Relaxed structures: Li2Mn3VO8

In Li2Mn3VO8, every Li atom was replaced by Na, Cu or Ag. Each began in the structure of Li2Mn3VO8, and the atoms and the lattice relaxed within its symmetry.

Li2Mn3VO8 (R-3m), spin-polarized, unstable to distortion according to a learned potential, relaxed in PBEsol (VASP):
{"group": "R-3m", "cell": {"a": 5.712, "c": 14.166}, "sites": [["Li", "6c", 0, 0, 0.1246], ["Mn", "9e", 0, 0.5, 0], ["O", "6c", 0, 0, 0.2625], ["O", "18h", 0.033, 0.5165, 0.2552], ["V", "3b", 0, 0, 0.5]]}
